Relaxed structures: NaCl

Biaxial strain was applied to NaCl in the (11-20) plane. Positive strain is tensile. The atoms and the rest of the lattice relaxed, so that the only stress is the imposed one.

NaCl (R3m), relaxed in r2SCAN (VASP):
{"group": "R3m", "cell": {"a": 4.407, "c": 41.418}, "sites": [["Cl", "3a", 0, 0, 0.3532], ["Cl", "3a", 0, 0, 0.5191], ["Cl", "3a", 0, 0, 0.7699], ["Cl", "3a", 0, 0, 0.9358], ["Na", "3a", 0, 0, 0.0005], ["Na", "3a", 0, 0, 0.4179], ["Na", "3a", 0, 0, 0.5833], ["Na", "3a", 0, 0, 0.8342]]}

NaCl (R3m), -3% biaxial strain in the (11-20) plane, relaxed in r2SCAN (VASP):
{"group": "Cm", "cell": {"a": 7.405, "b": 4.605, "c": 13.623, "beta": 100.44}, "sites": [["Cl", "2a", 0.0697, 0, 0.1961], ["Cl", "2a", 0.1405, 0.5, 0.943], ["Cl", "2a", 0.21, 0, 0.6926], ["Cl", "2a", 0.4928, 0, 0.4459], ["Na", "2a", 0.0044, 0, 0.9961], ["Na", "2a", 0.0732, 0.5, 0.7425], ["Na", "2a", 0.1623, 0, 0.4943], ["Na", "2a", 0.4331, 0, 0.2475]]}

NaCl (R3m), -3% biaxial strain in the (11-20) plane, relaxed in PBEsol (VASP):
{"group": "Cm", "cell": {"a": 7.426, "b": 4.622, "c": 13.655, "beta": 100.44}, "sites": [["Cl", "2a", 0.0734, 0, 0.1961], ["Cl", "2a", 0.1397, 0.5, 0.9429], ["Cl", "2a", 0.2075, 0, 0.6926], ["Cl", "2a", 0.4924, 0, 0.446], ["Na", "2a", 0.0036, 0, 0.9959], ["Na", "2a", 0.0708, 0.5, 0.7424], ["Na", "2a", 0.1615, 0, 0.4945], ["Na", "2a", 0.4372, 0, 0.2476]]}

NaCl (R3m), -1.5% biaxial strain in the (11-20) plane, relaxed in r2SCAN (VASP):
{"group": "Cm", "cell": {"a": 7.52, "b": 4.508, "c": 13.833, "beta": 100.44}, "sites": [["Cl", "2a", 0.0662, 0, 0.1949], ["Cl", "2a", 0.1455, 0.5, 0.9419], ["Cl", "2a", 0.2201, 0, 0.6909], ["Cl", "2a", 0.4852, 0, 0.4439], ["Na", "2a", 0.0043, 0, 0.9982], ["Na", "2a", 0.0779, 0.5, 0.7443], ["Na", "2a", 0.1627, 0, 0.4953], ["Na", "2a", 0.424, 0, 0.2488]]}

NaCl (R3m), -1.5% biaxial strain in the (11-20) plane, relaxed in PBEsol (VASP):
{"group": "Cm", "cell": {"a": 7.541, "b": 4.518, "c": 13.867, "beta": 100.44}, "sites": [["Cl", "2a", 0.0662, 0, 0.1943], ["Cl", "2a", 0.1444, 0.5, 0.9415], ["Cl", "2a", 0.222, 0, 0.6914], ["Cl", "2a", 0.4851, 0, 0.4441], ["Na", "2a", 0.0024, 0, 0.9973], ["Na", "2a", 0.0794, 0.5, 0.7444], ["Na", "2a", 0.1625, 0, 0.4961], ["Na", "2a", 0.424, 0, 0.2489]]}

NaCl (R3m), +1.5% biaxial strain in the (11-20) plane, relaxed in r2SCAN (VASP):
{"group": "Cm", "cell": {"a": 7.749, "b": 4.319, "c": 14.255, "beta": 100.44}, "sites": [["Cl", "2a", 0.064, 0, 0.1912], ["Cl", "2a", 0.148, 0.5, 0.9396], ["Cl", "2a", 0.2368, 0, 0.6893], ["Cl", "2a", 0.4765, 0, 0.4412], ["Na", "2a", 0.0845, 0.5, 0.7481], ["Na", "2a", 0.1679, 0, 0.4985], ["Na", "2a", 0.4124, 0, 0.2507], ["Na", "2a", 0.496, 0.5, 0.9993]]}

NaCl (R3m), +1.5% biaxial strain in the (11-20) plane, relaxed in PBEsol (VASP):
{"group": "Cm", "cell": {"a": 7.77, "b": 4.329, "c": 14.289, "beta": 100.44}, "sites": [["Cl", "2a", 0.0635, 0, 0.191], ["Cl", "2a", 0.1494, 0.5, 0.9395], ["Cl", "2a", 0.2368, 0, 0.6894], ["Cl", "2a", 0.4758, 0, 0.4409], ["Na", "2a", 0.0844, 0.5, 0.7481], ["Na", "2a", 0.1672, 0, 0.499], ["Na", "2a", 0.4114, 0, 0.2505], ["Na", "2a", 0.4976, 0.5, 0.9996]]}

NaCl (R3m), +3% biaxial strain in the (11-20) plane, relaxed in r2SCAN (VASP):
{"group": "Cm", "cell": {"a": 7.863, "b": 4.236, "c": 14.465, "beta": 100.44}, "sites": [["Cl", "2a", 0.0611, 0, 0.1901], ["Cl", "2a", 0.1521, 0.5, 0.9381], ["Cl", "2a", 0.2427, 0, 0.6883], ["Cl", "2a", 0.473, 0, 0.4405], ["Na", "2a", 0.0859, 0.5, 0.7488], ["Na", "2a", 0.1698, 0, 0.5001], ["Na", "2a", 0.4054, 0, 0.2522], ["Na", "2a", 0.496, 0.5, 0.9999]]}

NaCl (R3m), +3% biaxial strain in the (11-20) plane, relaxed in PBEsol (VASP):
{"group": "Cm", "cell": {"a": 7.885, "b": 4.247, "c": 14.5, "beta": 100.44}, "sites": [["Cl", "2a", 0.0631, 0, 0.19], ["Cl", "2a", 0.1513, 0.5, 0.9387], ["Cl", "2a", 0.2419, 0, 0.6885], ["Cl", "2a", 0.4721, 0, 0.4399], ["Na", "2a", 0.0856, 0.5, 0.7492], ["Na", "2a", 0.169, 0, 0.5], ["Na", "2a", 0.4073, 0, 0.2513], ["Na", "2a", 0.4956, 0.5, 0.0005]]}

NaCl (R3m), +3% biaxial strain in the (11-20) plane, other dimensions held, relaxed in r2SCAN (VASP):
{"group": "Cm", "cell": {"a": 7.863, "b": 4.408, "c": 14.465, "beta": 100.44}, "sites": [["Cl", "2a", 0.0227, 0.5, 0.5593], ["Cl", "2a", 0.2649, 0.5, 0.3102], ["Cl", "2a", 0.3471, 0, 0.06], ["Cl", "2a", 0.4405, 0.5, 0.8092], ["Na", "2a", 0.0924, 0.5, 0.7503], ["Na", "2a", 0.3321, 0.5, 0.5011], ["Na", "2a", 0.4164, 0, 0.2514], ["Na", "2a", 0.4979, 0.5, 0.0005]]}

NaCl (R3m), +3% biaxial strain in the (11-20) plane, other dimensions held, relaxed in PBEsol (VASP):
{"group": "Cm", "cell": {"a": 7.885, "b": 4.42, "c": 14.5, "beta": 100.44}, "sites": [["Cl", "2a", 0.0228, 0.5, 0.5589], ["Cl", "2a", 0.2659, 0.5, 0.3107], ["Cl", "2a", 0.3514, 0, 0.0605], ["Cl", "2a", 0.4356, 0.5, 0.8087], ["Na", "2a", 0.002, 0, 0.0004], ["Na", "2a", 0.0866, 0.5, 0.7493], ["Na", "2a", 0.3325, 0.5, 0.5012], ["Na", "2a", 0.4172, 0, 0.2523]]}
